Orthorhombic NiSBr from first principles

NiSBr was derived from CrSBr (Pmmn) by replacing Cr by Ni.

How was it computed?
rev-vdW-DF2: plane-wave DFT (VASP), gave the structure

Computing times, on virtual CPUs of a shared server
Method | k-points | One run
rev-vdW-DF2 (VASP) | 10×8×5 | 3.2 min on 2 CPUs
One run is the wall time to compute the 6-atom cell from scratch, at fixed geometry with those k-points, plus any analysis of its bands, orbitals and charges, which differs between methods.

The density of states is a broadened average over interpolated bands, and can be 20% or more from the value at the Fermi level itself. The properties listed below are for a state with no moment on Ni. The formation energy's elemental references include the Br2 molecule and the S8 molecule.

Where are the atoms?
The crystal is orthorhombic (Pmmn). Its primitive cell in extended XYZ format, in Å:
6
Lattice="0 0 -3.3697 0 4.7248 0 7.516 0 0" pbc="T T T"
S 6.949 2.362 -1.685
S 0.567 0 0
Ni 6.609 0 -1.685
Ni 0.907 2.362 0
Br 4.894 0 0
Br 2.622 2.362 -1.685

What does the calculation predict?
Property | rev-vdW-DF2
Formation energy (eV/atom) | −0.520
Volume per atom (Å³) | 19.94
Density of states at E_F (states/eV per atom) | 0.58

It has no band gap in rev-vdW-DF2, and the states at the Fermi level are mainly Ni d and S p.